Relaxed structures: LuScSi2O7

Biaxial strain was applied to LuScSi2O7 in the (100) plane. Positive strain is tensile. Indices refer to the conventional cell of the ordered crystal (C2). The atoms and the rest of the lattice relaxed, so that the only stress is the imposed one.

LuScSi2O7 (C2), +1.2% biaxial strain in the (100) plane, relaxed in PBEsol:
{"group": "C2", "cell": {"a": 6.562, "b": 8.733, "c": 4.757, "beta": 102.59}, "sites": [["Lu", "2a", 0, 0.6952, 0], ["O", "2b", 0, 0.9752, 0.5], ["O", "4c", 0.1085, 0.5013, 0.2831], ["O", "4c", 0.222, 0.1576, 0.2193], ["O", "4c", 0.2475, 0.8494, 0.2078], ["Sc", "2a", 0, 0.3146, 0], ["Si", "4c", 0.2229, 0.9993, 0.4072]]}

LuScSi2O7 (C2), +2.4% biaxial strain in the (100) plane, relaxed in PBEsol:
{"group": "C2", "cell": {"a": 6.508, "b": 8.837, "c": 4.813, "beta": 103.09}, "sites": [["Lu", "2a", 0, 0.6924, 0], ["O", "2b", 0, 0.9775, 0.5], ["O", "4c", 0.1069, 0.5007, 0.2856], ["O", "4c", 0.2211, 0.1565, 0.2176], ["O", "4c", 0.2448, 0.8506, 0.2053], ["Sc", "2a", 0, 0.3158, 0], ["Si", "4c", 0.223, 0.9994, 0.4042]]}

LuScSi2O7 (C2), +3.6% biaxial strain in the (100) plane, relaxed in PBEsol:
{"group": "C2", "cell": {"a": 6.452, "b": 8.94, "c": 4.869, "beta": 103.53}, "sites": [["Lu", "2a", 0, 0.6901, 0], ["O", "2b", 0, 0.9795, 0.5], ["O", "4c", 0.1052, 0.5004, 0.2879], ["O", "4c", 0.2202, 0.1554, 0.2161], ["O", "4c", 0.2422, 0.8516, 0.2032], ["Sc", "2a", 0, 0.3168, 0], ["Si", "4c", 0.2232, 0.9994, 0.4015]]}

LuScSi2O7 (C2), +3.6% biaxial strain in the (100) plane, other dimensions held, relaxed in PBEsol:
{"group": "C2", "cell": {"a": 6.626, "b": 8.94, "c": 4.869, "beta": 102.46}, "sites": [["Lu", "2a", 0, 0.6911, 0], ["O", "2b", 0, 0.9805, 0.5], ["O", "4c", 0.1106, 0.5003, 0.2877], ["O", "4c", 0.2213, 0.1548, 0.2165], ["O", "4c", 0.2432, 0.8517, 0.2049], ["Sc", "2a", 0, 0.316, 0], ["Si", "4c", 0.2215, 0.9994, 0.4048]]}
